Relaxed structures: Ca2SeTe

The amount of Br in Ca2SeTe was varied, by putting it in place of one Se atom in cells of 28 and 16 atoms. In each cell the atoms and the lattice relaxed.

Br substituting for Se in Ca2SeTe (R3m), 14.3% Br, relaxed in r2SCAN (VASP):
{"group": "R3", "cell": {"a": 12.771, "c": 23.757}, "sites": [["Br", "3a", 0, 0, 0.2298], ["Ca", "3a", 0, 0, 0.3557], ["Ca", "3a", 0, 0, 0.8634], ["Ca", "9b", 0.0459, 0.8091, 0.529], ["Ca", "9b", 0.048, 0.8092, 0.0175], ["Ca", "9b", 0.1288, 0.4104, 0.8615], ["Ca", "9b", 0.1414, 0.4308, 0.3508], ["Se", "9b", 0.0449, 0.8081, 0.8978], ["Se", "9b", 0.1433, 0.4307, 0.2309], ["Te", "3a", 0, 0, 0.7348], ["Te", "9b", 0.0502, 0.8101, 0.3997], ["Te", "9b", 0.1448, 0.4307, 0.7348]]}

Br substituting for Se in Ca2SeTe (R3m), 14.3% Br, relaxed in PBEsol (Quantum ESPRESSO):
{"group": "R3", "cell": {"a": 12.611, "c": 23.52}, "sites": [["Br", "3a", 0, 0, 0.1993], ["Ca", "3a", 0, 0, 0.0737], ["Ca", "3a", 0, 0, 0.5649], ["Ca", "9b", 0.0428, 0.2355, 0.7446], ["Ca", "9b", 0.0517, 0.2558, 0.2334], ["Ca", "9b", 0.1421, 0.7148, 0.0779], ["Ca", "9b", 0.1425, 0.7124, 0.5664], ["Se", "9b", 0.0457, 0.2358, 0.8645], ["Se", "9b", 0.1411, 0.7112, 0.1976], ["Te", "3a", 0, 0, 0.6933], ["Te", "9b", 0.0473, 0.2352, 0.3599], ["Te", "9b", 0.144, 0.7177, 0.6954]]}

Br substituting for Se in Ca2SeTe (R3m), 14.3% Br, relaxed in PBEsol+D3(BJ) (SIESTA):
{"group": "R3", "cell": {"a": 12.427, "c": 23.261}, "sites": [["Br", "3a", 0, 0, 0.2024], ["Ca", "3a", 0, 0, 0.0775], ["Ca", "3a", 0, 0, 0.5642], ["Ca", "9b", 0.0374, 0.2334, 0.7446], ["Ca", "9b", 0.0523, 0.2552, 0.2317], ["Ca", "9b", 0.1427, 0.7188, 0.0773], ["Ca", "9b", 0.1428, 0.7115, 0.5681], ["Se", "9b", 0.0449, 0.2347, 0.8645], ["Se", "9b", 0.1392, 0.7088, 0.197], ["Te", "3a", 0, 0, 0.6922], ["Te", "9b", 0.05, 0.2329, 0.358], ["Te", "9b", 0.148, 0.7221, 0.6967]]}

Br substituting for Se in Ca2SeTe (R3m), 25% Br, spin-polarized, relaxed in r2SCAN (VASP) (doubtful):
{"group": "R3m", "cell": {"a": 9.696, "c": 23.701}, "sites": [["Br", "3a", 0, 0, 0.6266], ["Ca", "3a", 0, 0, 0.4996], ["Ca", "3a", 0, 0, 0.9939], ["Ca", "9b", 0.0241, 0.512, 0.9961], ["Ca", "9b", 0.1676, 0.3353, 0.8397], ["Se", "9b", 0.002, 0.501, 0.6263], ["Te", "3a", 0, 0, 0.1229], ["Te", "9b", 0.1682, 0.3365, 0.4569]]}

Br substituting for Se in Ca2SeTe (R3m), 25% Br, spin-polarized, relaxed in PBEsol (Quantum ESPRESSO):
{"group": "R3m", "cell": {"a": 9.576, "c": 23.481}, "sites": [["Br", "3a", 0, 0, 0.127], ["Ca", "3a", 0, 0, 0.0003], ["Ca", "3a", 0, 0, 0.4935], ["Ca", "9b", 0.0227, 0.5113, 0.4959], ["Ca", "9b", 0.1681, 0.3362, 0.3399], ["Se", "9b", 0.0017, 0.5009, 0.1265], ["Te", "3a", 0, 0, 0.6221], ["Te", "9b", 0.1683, 0.3366, 0.9567]]}

Br substituting for Se in Ca2SeTe (R3m), 25% Br, spin-polarized, relaxed in PBEsol+D3(BJ) (SIESTA):
{"group": "R3m", "cell": {"a": 9.436, "c": 23.195}, "sites": [["Br", "3a", 0, 0, 0.3725], ["Ca", "3a", 0, 0, 0.0051], ["Ca", "3a", 0, 0, 0.4992], ["Ca", "9b", 0.0003, 0.5002, 0.4933], ["Ca", "9b", 0.1774, 0.3548, 0.338], ["Se", "9b", 0.1685, 0.337, 0.7068], ["Te", "3a", 0, 0, 0.8765], ["Te", "9b", 0.003, 0.5015, 0.8775]]}
